Crystal record: Ga5NPAs3 (P1)

Ga5NPAs3 was derived from Ga5NPAs3 (Cm; itself made from GaAs by substitution) by rearranging the P and As atoms into a pattern of space group P1.

Method
Structure relaxed by HSE06 in the program VASP. Relaxed separately: r2SCAN (VASP).

Computing times, on virtual CPUs of a shared Intel Xeon server
Method | k-points | One run
HSE06 (VASP) | 2×2×2 | 19 min on 16 CPUs
r2SCAN (VASP) | 4×3×3 | 6.1 min on 8 CPUs
OFR2 (VASP) | 4×3×3 | 4.6 min on 4 CPUs
r2SCAN0 (VASP) | 2×2×2 | 6.8 min on 16 CPUs
One run is the wall time to compute the 20-atom cell from scratch, at fixed geometry with those k-points, plus any analysis of its bands, orbitals and charges, which differs between methods. Semilocal runs correct the energies, forces and stresses of HSE06 (VASP) for a coarse k-mesh, and a single run's time leaves them out.

The formation energy's elemental references include orthorhombic P. The HSE06 k-mesh is coarse, which can put its gap about 0.1 eV off.

Properties
Property | HSE06 | r2SCAN
Band gap (eV) | 0.72 | 0.31
Formation energy (eV/atom) | −0.365 | −0.378
Volume per atom (Å³) | 19.58 | 19.55

r2SCAN0 typically makes a semiconductor's gap 0.7 eV too wide. The hybrid r2SCAN0 in the program VASP disagrees on the band gap, giving 1.54 eV. PBEsol+D3(BJ) in the program GPAW disagrees on the band gap, giving 0.00 eV.

Stability
At 0 K, the machine-learned potential PET-OMat-S finds no imaginary vibration in a supercell of 40 atoms. In HSE06 another ordering, of space group P1, lies 2 meV/atom lower.

Structure
The crystal is triclinic (P1). Its primitive cell in POSCAR format:
Ga5NPAs3
1.0
-6.3178 1.9142 0.0339
0.0001 7.6571 -0.0005
-1.6794 -1.9137 -8.0866
N P As Ga
2 2 6 10
Direct
0.1559 0.8218 0.4459
0.1519 0.3241 0.4456
0.3408 0.9322 0.0749
0.7585 0.6263 0.2595
0.3411 0.434 0.0719
0.9531 0.219 0.8303
0.9502 0.72 0.8287
0.7574 0.1247 0.2594
0.5462 0.0194 0.6354
0.5463 0.5258 0.6387
0.0045 0.9962 0.9949
0.9894 0.5036 0.9989
0.8605 0.8801 0.4015
0.8554 0.3921 0.4023
0.58 0.304 0.8031
0.5724 0.8119 0.8137
0.3803 0.7193 0.2415
0.3701 0.2131 0.2388
0.1914 0.0926 0.558
0.1946 0.5897 0.5571